Computed properties of Hf4RuAl (I422)

Hf4RuAl was modelled from Hf4NiAl (I422) by replacing Ni by Ru.

Structure relaxed by PBEsol in our DFT code. Relaxed separately: the hybrid HSE06 (our DFT code), the machine-learned potential PET-OMat-S and r2SCAN (our DFT code).

Computing times, on virtual CPUs of a shared AMD EPYC server
Method | k-points | One run
PBEsol (our DFT code) | 10×10×10 | 56 s on 1 CPU
r2SCAN (our DFT code) | 10×10×10 | 64 s on 1 CPU
mBEEF (VASP) | 10×10×10 | not given
HSE06 (our DFT code) | 8×8×8 | 64 s on 8 CPUs
PET-OMat-S | n/a | under 1 s on 1 CPU
PBEsol+DMFT (w2dynamics) | 10×10×10 | not given
One run is the wall time to compute the 6-atom cell from scratch, at fixed geometry with those k-points, plus any analysis of its bands, orbitals and charges, which differs between methods. DMFT's k-points and times are for primitive cells, which can have fewer atoms, and one run covers its bands and all the iterations of its loop.

HSE06 tends to make a metal's bands too wide and its moments too large, so a GGA is often nearer to measurement. The density of states is a broadened average over interpolated bands, and can be 20% or more from the value at the Fermi level itself.

Formation energy (eV/atom): PBEsol gives −0.286, HSE06 gives −0.316, PET-OMat-S gives −0.299, r2SCAN gives −0.320
Volume per atom (Å³): PBEsol gives 19.09, HSE06 gives 19.71, PET-OMat-S gives 19.74, r2SCAN gives 19.56
Bulk modulus (GPa): PBEsol gives 135, PET-OMat-S gives 130, r2SCAN gives 132
Density of states at E_F (states/eV per atom): PBEsol gives 1.00, HSE06 gives 0.73, r2SCAN gives 0.91
Shear modulus (GPa): PBEsol gives 37, PET-OMat-S gives 14, r2SCAN gives 39
Debye temperature from elasticity (K): PBEsol gives 220, PET-OMat-S gives 135, r2SCAN gives 224
Highest phonon at Γ (cm⁻¹): PBEsol gives 360, HSE06 gives 343, PET-OMat-S gives 341, r2SCAN gives 350

It has no band gap in PBEsol, and the states at the Fermi level are mainly Hf d. It has none in HSE06 either. Dynamical mean-field theory (PBEsol+DMFT in w2dynamics; U = 4.7 eV and J = 0.62 eV on Ru d) describes the paramagnet at 600 K. Such results depend on U and J. The paramagnet is a Fermi liquid. It has a mass enhancement of 1.0 and no large unscreened d moment.

At 0 K, PBEsol finds no imaginary vibration at the zone centre, though r2SCAN finds it unstable, with imaginary vibration at the zone centre (down to 28i cm⁻¹).

The crystal is tetragonal (I422). Its primitive cell in POSCAR format:
Hf4RuAl
1.0
-3.2898 3.2898 2.6465
3.2898 -3.2898 2.6465
3.2898 3.2898 -2.6465
Al Ru Hf
1 1 4
Direct
0.5 0.5 0
0 0 0
0.9114 0.4114 0.8228
0.4114 0.5886 0.5
0.5886 0.0886 0.1772
0.0886 0.9114 0.5